Relaxed structures: Zr6MoWN12

A uniaxial stress strained Zr6MoWN12 along [010]. Positive strain is tensile. Indices refer to the conventional cell of the ordered crystal (Cm). The atoms and the rest of the lattice relaxed, so that the only stress is the imposed one.

Zr6MoWN12 (Cm), relaxed in r2SCAN (VASP):
{"group": "Cm", "cell": {"a": 10.925, "b": 8.589, "c": 5.32, "beta": 90.11}, "sites": [["Mo", "2a", 0.201, 0.5, 0.0847], ["N", "2a", 0.0429, 0.5, 0.2225], ["N", "2a", 0.213, 0.5, 0.7315], ["N", "2a", 0.287, 0, 0.2278], ["N", "2a", 0.4575, 0, 0.7217], ["N", "4b", 0.0188, 0.1616, 0.2796], ["N", "4b", 0.2302, 0.1637, 0.7556], ["N", "4b", 0.2697, 0.3373, 0.2562], ["N", "4b", 0.4812, 0.3383, 0.7793], ["W", "2a", 0.299, 0, 0.583], ["Zr", "2a", 0.0951, 0, 0.0022], ["Zr", "2a", 0.4046, 0.5, 0.5022], ["Zr", "4b", 0.096, 0.3054, 0.5555], ["Zr", "4b", 0.4041, 0.1954, 0.0551]]}

Zr6MoWN12 (Cm), +0.5% uniaxial strain along [010], relaxed in r2SCAN (VASP):
{"group": "Cm", "cell": {"a": 10.91, "b": 8.632, "c": 5.316, "beta": 90.1}, "sites": [["Mo", "2a", 0.2012, 0.5, 0.0848], ["N", "2a", 0.0429, 0.5, 0.2223], ["N", "2a", 0.213, 0.5, 0.7313], ["N", "2a", 0.287, 0, 0.2276], ["N", "2a", 0.4575, 0, 0.7215], ["N", "4b", 0.0191, 0.1616, 0.2796], ["N", "4b", 0.2302, 0.1634, 0.7556], ["N", "4b", 0.2697, 0.3376, 0.2562], ["N", "4b", 0.4809, 0.3383, 0.7793], ["W", "2a", 0.2988, 0, 0.5831], ["Zr", "2a", 0.0949, 0, 0.0026], ["Zr", "2a", 0.4048, 0.5, 0.5026], ["Zr", "4b", 0.0961, 0.3053, 0.5555], ["Zr", "4b", 0.4039, 0.1955, 0.055]]}

Zr6MoWN12 (Cm), +0.5% uniaxial strain along [010], relaxed in PBEsol (VASP):
{"group": "Cm", "cell": {"a": 10.806, "b": 8.569, "c": 5.287, "beta": 90.1}, "sites": [["Mo", "2a", 0.2011, 0.5, 0.0844], ["N", "2a", 0.0415, 0.5, 0.2239], ["N", "2a", 0.2141, 0.5, 0.7295], ["N", "2a", 0.2859, 0, 0.2248], ["N", "2a", 0.459, 0, 0.7233], ["N", "4b", 0.0191, 0.1615, 0.2786], ["N", "4b", 0.2309, 0.1645, 0.7582], ["N", "4b", 0.269, 0.3366, 0.2587], ["N", "4b", 0.481, 0.3383, 0.7782], ["W", "2a", 0.2989, 0, 0.5823], ["Zr", "2a", 0.0949, 0, 0.0015], ["Zr", "2a", 0.4047, 0.5, 0.5017], ["Zr", "4b", 0.0961, 0.3064, 0.555], ["Zr", "4b", 0.404, 0.1943, 0.0546]]}

Zr6MoWN12 (Cm), +1% uniaxial strain along [010], relaxed in r2SCAN (VASP):
{"group": "Cm", "cell": {"a": 10.896, "b": 8.675, "c": 5.311, "beta": 90.1}, "sites": [["Mo", "2a", 0.2013, 0.5, 0.0849], ["N", "2a", 0.0429, 0.5, 0.222], ["N", "2a", 0.213, 0.5, 0.7311], ["N", "2a", 0.287, 0, 0.2275], ["N", "2a", 0.4575, 0, 0.7212], ["N", "4b", 0.0194, 0.1616, 0.2796], ["N", "4b", 0.2301, 0.163, 0.7555], ["N", "4b", 0.2698, 0.338, 0.2562], ["N", "4b", 0.4806, 0.3383, 0.7793], ["W", "2a", 0.2987, 0, 0.5833], ["Zr", "2a", 0.0946, 0, 0.003], ["Zr", "2a", 0.405, 0.5, 0.5031], ["Zr", "4b", 0.0963, 0.3051, 0.5554], ["Zr", "4b", 0.4037, 0.1956, 0.055]]}

Zr6MoWN12 (Cm), +1% uniaxial strain along [010], relaxed in PBEsol (VASP):
{"group": "Cm", "cell": {"a": 10.791, "b": 8.612, "c": 5.283, "beta": 90.1}, "sites": [["Mo", "2a", 0.2013, 0.5, 0.0845], ["N", "2a", 0.0415, 0.5, 0.2236], ["N", "2a", 0.214, 0.5, 0.7292], ["N", "2a", 0.2859, 0, 0.2246], ["N", "2a", 0.459, 0, 0.7229], ["N", "4b", 0.0193, 0.1616, 0.2787], ["N", "4b", 0.2308, 0.1641, 0.7582], ["N", "4b", 0.2691, 0.337, 0.2587], ["N", "4b", 0.4807, 0.3383, 0.7783], ["W", "2a", 0.2987, 0, 0.5824], ["Zr", "2a", 0.0946, 0, 0.0019], ["Zr", "2a", 0.405, 0.5, 0.5021], ["Zr", "4b", 0.0962, 0.3063, 0.555], ["Zr", "4b", 0.4038, 0.1944, 0.0546]]}

Zr6MoWN12 (Cm), +1.5% uniaxial strain along [010], relaxed in r2SCAN (VASP):
{"group": "Cm", "cell": {"a": 10.883, "b": 8.718, "c": 5.307, "beta": 90.1}, "sites": [["Mo", "2a", 0.2015, 0.5, 0.085], ["N", "2a", 0.0429, 0.5, 0.2215], ["N", "2a", 0.213, 0.5, 0.7309], ["N", "2a", 0.2871, 0, 0.2273], ["N", "2a", 0.4576, 0, 0.7207], ["N", "4b", 0.0197, 0.1617, 0.2797], ["N", "4b", 0.2301, 0.1627, 0.7556], ["N", "4b", 0.2698, 0.3383, 0.2562], ["N", "4b", 0.4803, 0.3382, 0.7794], ["W", "2a", 0.2985, 0, 0.5834], ["Zr", "2a", 0.0944, 0, 0.0035], ["Zr", "2a", 0.4052, 0.5, 0.5035], ["Zr", "4b", 0.0965, 0.305, 0.5554], ["Zr", "4b", 0.4035, 0.1958, 0.055]]}

Zr6MoWN12 (Cm), +1.5% uniaxial strain along [010], relaxed in PBEsol (VASP):
{"group": "Cm", "cell": {"a": 10.777, "b": 8.655, "c": 5.278, "beta": 90.1}, "sites": [["Mo", "2a", 0.2015, 0.5, 0.0846], ["N", "2a", 0.0415, 0.5, 0.2234], ["N", "2a", 0.214, 0.5, 0.729], ["N", "2a", 0.286, 0, 0.2244], ["N", "2a", 0.459, 0, 0.7228], ["N", "4b", 0.0196, 0.1616, 0.2787], ["N", "4b", 0.2307, 0.1638, 0.7581], ["N", "4b", 0.2691, 0.3373, 0.2586], ["N", "4b", 0.4804, 0.3383, 0.7783], ["W", "2a", 0.2985, 0, 0.5826], ["Zr", "2a", 0.0944, 0, 0.0024], ["Zr", "2a", 0.4052, 0.5, 0.5025], ["Zr", "4b", 0.0964, 0.3063, 0.555], ["Zr", "4b", 0.4036, 0.1945, 0.0546]]}

Zr6MoWN12 (Cm), +1.5% uniaxial strain along [010], other dimensions held, relaxed in r2SCAN (VASP):
{"group": "Cm", "cell": {"a": 10.925, "b": 8.718, "c": 5.32, "beta": 90.11}, "sites": [["Mo", "2a", 0.2015, 0.5, 0.0853], ["N", "2a", 0.0434, 0.5, 0.2217], ["N", "2a", 0.2123, 0.5, 0.7317], ["N", "2a", 0.2877, 0, 0.228], ["N", "2a", 0.457, 0, 0.7208], ["N", "4b", 0.0196, 0.1616, 0.2797], ["N", "4b", 0.2297, 0.1625, 0.7549], ["N", "4b", 0.2702, 0.3385, 0.2556], ["N", "4b", 0.4805, 0.3383, 0.7794], ["W", "2a", 0.2985, 0, 0.5836], ["Zr", "2a", 0.0944, 0, 0.0027], ["Zr", "2a", 0.4053, 0.5, 0.5027], ["Zr", "4b", 0.0963, 0.3048, 0.5558], ["Zr", "4b", 0.4037, 0.196, 0.0553]]}

Zr6MoWN12 (Cm), +1.5% uniaxial strain along [010], other dimensions held, relaxed in PBEsol (VASP):
{"group": "Cm", "cell": {"a": 10.821, "b": 8.655, "c": 5.292, "beta": 90.1}, "sites": [["Mo", "2a", 0.2014, 0.5, 0.085], ["N", "2a", 0.0419, 0.5, 0.2235], ["N", "2a", 0.2134, 0.5, 0.7298], ["N", "2a", 0.2866, 0, 0.2252], ["N", "2a", 0.4585, 0, 0.7228], ["N", "4b", 0.0194, 0.1615, 0.2787], ["N", "4b", 0.2305, 0.1636, 0.7576], ["N", "4b", 0.2695, 0.3375, 0.2581], ["N", "4b", 0.4806, 0.3383, 0.7783], ["W", "2a", 0.2986, 0, 0.5829], ["Zr", "2a", 0.0943, 0, 0.0016], ["Zr", "2a", 0.4053, 0.5, 0.5018], ["Zr", "4b", 0.0962, 0.3061, 0.5552], ["Zr", "4b", 0.4038, 0.1947, 0.0548]]}
